Relaxed structures: Sr3NSb

In Sr3NSb, every Sr atom was replaced by Ca, Ba or Pb. Each began in the structure of Sr3NSb, and the atoms and the lattice relaxed within its symmetry.

Ba3NSb (Pm-3m), relaxed in PBE (GPAW):
{"group": "Pm-3m", "cell": {"a": 5.553}, "sites": [["Ba", "3c", 0, 0.5, 0.5], ["N", "1b", 0.5, 0.5, 0.5], ["Sb", "1a", 0, 0, 0]]}

Ba3NSb (Pm-3m), relaxed in PBEsol (Quantum ESPRESSO):
{"group": "Pm-3m", "cell": {"a": 5.449}, "sites": [["Ba", "3c", 0, 0.5, 0.5], ["N", "1b", 0.5, 0.5, 0.5], ["Sb", "1a", 0, 0, 0]]}

Ba3NSb (Pm-3m), relaxed in r2SCAN (VASP):
{"group": "Pm-3m", "cell": {"a": 5.511}, "sites": [["Ba", "3c", 0, 0.5, 0.5], ["N", "1b", 0.5, 0.5, 0.5], ["Sb", "1a", 0, 0, 0]]}

Ba3NSb (Pm-3m), relaxed in LDA (SIESTA):
{"group": "Pm-3m", "cell": {"a": 5.403}, "sites": [["Ba", "3c", 0, 0.5, 0.5], ["N", "1b", 0.5, 0.5, 0.5], ["Sb", "1a", 0, 0, 0]]}

Pb3NSb (Pm-3m), unstable to distortion according to a learned potential, relaxed in PBE (GPAW):
{"group": "Pm-3m", "cell": {"a": 5.103}, "sites": [["N", "1b", 0.5, 0.5, 0.5], ["Pb", "3c", 0, 0.5, 0.5], ["Sb", "1a", 0, 0, 0]]}

Pb3NSb (Pm-3m), unstable to distortion according to a learned potential, relaxed in PBEsol (Quantum ESPRESSO):
{"group": "Pm-3m", "cell": {"a": 5.017}, "sites": [["N", "1b", 0.5, 0.5, 0.5], ["Pb", "3c", 0, 0.5, 0.5], ["Sb", "1a", 0, 0, 0]]}

Pb3NSb (Pm-3m), unstable to distortion according to a learned potential, relaxed in r2SCAN (VASP):
{"group": "Pm-3m", "cell": {"a": 5.081}, "sites": [["N", "1b", 0.5, 0.5, 0.5], ["Pb", "3c", 0, 0.5, 0.5], ["Sb", "1a", 0, 0, 0]]}

Pb3NSb (Pm-3m), unstable to distortion according to a learned potential, relaxed in LDA (SIESTA):
{"group": "Pm-3m", "cell": {"a": 5.019}, "sites": [["N", "1b", 0.5, 0.5, 0.5], ["Pb", "3c", 0, 0.5, 0.5], ["Sb", "1a", 0, 0, 0]]}

Ba3NSb (Pm-3m), held on the lattice of Sr3NSb, relaxed in PBE (GPAW):
{"group": "Pm-3m", "cell": {"a": 5.214}, "sites": [["Ba", "3c", 0, 0.5, 0.5], ["N", "1b", 0.5, 0.5, 0.5], ["Sb", "1a", 0, 0, 0]]}

Ba3NSb (Pm-3m), held on the lattice of Sr3NSb, relaxed in PBEsol (Quantum ESPRESSO):
{"group": "Pm-3m", "cell": {"a": 5.131}, "sites": [["Ba", "3c", 0, 0.5, 0.5], ["N", "1b", 0.5, 0.5, 0.5], ["Sb", "1a", 0, 0, 0]]}

Ba3NSb (Pm-3m), held on the lattice of Sr3NSb, relaxed in r2SCAN (VASP):
{"group": "Pm-3m", "cell": {"a": 5.195}, "sites": [["Ba", "3c", 0, 0.5, 0.5], ["N", "1b", 0.5, 0.5, 0.5], ["Sb", "1a", 0, 0, 0]]}

Ba3NSb (Pm-3m), held on the lattice of Sr3NSb, relaxed in LDA (SIESTA):
{"group": "Pm-3m", "cell": {"a": 5.08}, "sites": [["Ba", "3c", 0, 0.5, 0.5], ["N", "1b", 0.5, 0.5, 0.5], ["Sb", "1a", 0, 0, 0]]}
